LiCdCrF6 (P-31c)

The starting structure is Materials Project mp-1211098.

VASP relaxed the atoms and the lattice in PBE+U, with PBE PAW potentials (Li_sv, F, Cr_pv, Cd), a 520 eV cutoff, Gaussian smearing of 0.05 eV, U = 3.7 eV on Cr d and 5×5×3 k-points along the computed cell's own vectors. r2SCAN was run once at that geometry, with no U, from the same starting spins. Its potential for Cr has the 3p shell in the core. The spins are collinear and spin–orbit coupling is left out, so no moment has an orbital part. An atom's moment is the part within a sphere round it, so the atoms' moments needn't add up to the cell's. In a test, such moments on V to Ni lay typically 0.2 to 0.4 μB from measured ordered moments. In a test, a search of spin orders like the one below ended with antiparallel spins for three in four known antiferromagnets, and with parallel ones for seven in eight ferromagnets.

Computing times, on virtual CPUs of a shared server
Method | k-points | Work | Runs | Total CPU time
PBE+U (VASP) | 5×5×3 | 1 cell of 18 atoms, relaxed | 3 | 37 min
r2SCAN (VASP) | 5×5×3 | 1 cell of 18 atoms, fixed geometry | 1 | 44 min
A total includes any relaxation, mostly from another method's geometry, and further runs for band edges, spin states, other properties or references, whose cells and meshes can differ.

The PBE+U formation energy is against the pure elements, each relaxed by the same method but with no U on Cr. It includes the fitted corrections of Wang et al. (2021) that the Materials Project uses: −0.462 eV for each F and −1.999 eV for each Cr. In a test on known compounds, such values lay typically 0.05 eV per atom from measured enthalpies, and over 0.18 in one case of ten. It doesn't show whether the crystal is stable against other compounds.

Property | Method and value
Net spin moment of the 18-atom cell | PBE+U gives 6.00 μB, r2SCAN gives 6.00 μB
Formation energy | PBE+U gives −2.928 eV/atom
Volume | PBE+U gives 12.61 Å³ per atom

In PBE+U the state given has parallel spins, and a gap at the computed k-points. Its spins started with sizes of 4 μB on Cr. The crystal was first relaxed from a start with parallel spins, and one other pattern of signs was then tried at that geometry. The first state is the one given. The other had antiparallel spins that cancel, and lay within 1 meV per atom of Cr of it, above or below. So small a difference leaves the true order open. The relaxation kept the symmetry of the atoms and their starting spins. Any distortions of under 0.02 Å were then averaged out.

The crystal is trigonal, P-31c (No. 163), with a = 5.193 Å, c = 9.723 Å. These and the sites are of the conventional cell, and the computed one has 18 atoms.

Element | Site | Position | Spin moment in PBE+U (μB) | Spin moment in r2SCAN (μB)
Li | 2d | 2/3, 1/3, 1/4 | 0.00 | 0.00
F | 12i | 0.0138, 0.3616, 0.3612 | 0.00 | 0.01
Cr | 2c | 1/3, 2/3, 1/4 | 2.91 | 2.87
Cd | 2b | 0, 0, 0 | 0.00 | 0.00